Relaxed structures: Cs2PbCdCl6

In Cs2PbCdCl6, every Cs atom was replaced by K or Rb. Each began in the structure of Cs2PbCdCl6, and the atoms and the lattice relaxed within its symmetry.

Rb2PbCdCl6 (P4/mmm), held on the lattice of Cs2PbCdCl6, relaxed in PBEsol (VASP):
{"group": "P4/mmm", "cell": {"a": 5.474, "c": 10.689}, "sites": [["Cd", "1c", 0.5, 0.5, 0], ["Cl", "2e", 0, 0.5, 0.5], ["Cl", "2f", 0, 0.5, 0], ["Cl", "2h", 0.5, 0.5, 0.2337], ["Pb", "1d", 0.5, 0.5, 0.5], ["Rb", "2g", 0, 0, 0.2221]]}
